Relaxed structures: Cu2Te

The crystal structure of Cu2Te was changed from Fm-3m to Imm2 or C2/c. The composition was held, and the atoms and the lattice relaxed within each structure's symmetry.

Cu2Te (Imm2), unstable to distortion according to a learned potential, relaxed in PBE (VASP):
{"group": "Imm2", "cell": {"a": 4.327, "b": 6.67, "c": 4.478}, "sites": [["Cu", "4d", 0, 0.3109, 0.615], ["Te", "2a", 0, 0, 0.9384]]}

Cu2Te (C2/c), relaxed in PBE (VASP):
{"group": "C2/c", "cell": {"a": 4.54, "b": 7.788, "c": 8.458, "beta": 90.53}, "sites": [["Cu", "4b", 0, 0.5, 0], ["Cu", "4e", 0, 0.3233, 0.25], ["Te", "4e", 0, 0.328, 0.75]]}
